Relaxed structures: WMoSe4

Sheets with different numbers of (010) layers were taken from layered WMoSe4, stacked as in the bulk. Indices refer to the conventional cell of the ordered crystal (Pmmn). On the hexagonal axes of the simpler crystal in which Mo and W aren't told apart, (010) is of the type {0001}. Each sheet stands free in vacuum, and its atoms and in-plane lattice relaxed.

A sheet of WMoSe4 (Pmmn), 1 layer, relaxed in r2SCAN+D3(BJ) (VASP):
6
Lattice="3.3041 0 0 0 5.7245 0 0 0 16.3647" pbc="T T F"
Se 0 0.476 6.522
Se 1.652 3.34 6.519
Mo 0 2.391 8.182
W 1.652 5.241 8.182
Se 0 0.476 9.842
Se 1.652 3.34 9.846

A sheet of WMoSe4 (Pmmn), 2 layers, relaxed in r2SCAN+D3(BJ) (VASP):
12
Lattice="3.3025 0 0 0 5.7218 0 0 0 22.8915" pbc="T T F"
Se 0 0.476 6.516
Se 1.651 3.339 6.512
Mo 0 2.39 8.175
W 1.651 5.238 8.175
Se 0 0.476 9.835
Se 1.651 3.339 9.839
Se 0 2.383 13.053
Se 1.651 5.245 13.056
W 0 0.483 14.716
Mo 1.651 3.332 14.716
Se 0 2.383 16.379
Se 1.651 5.245 16.376
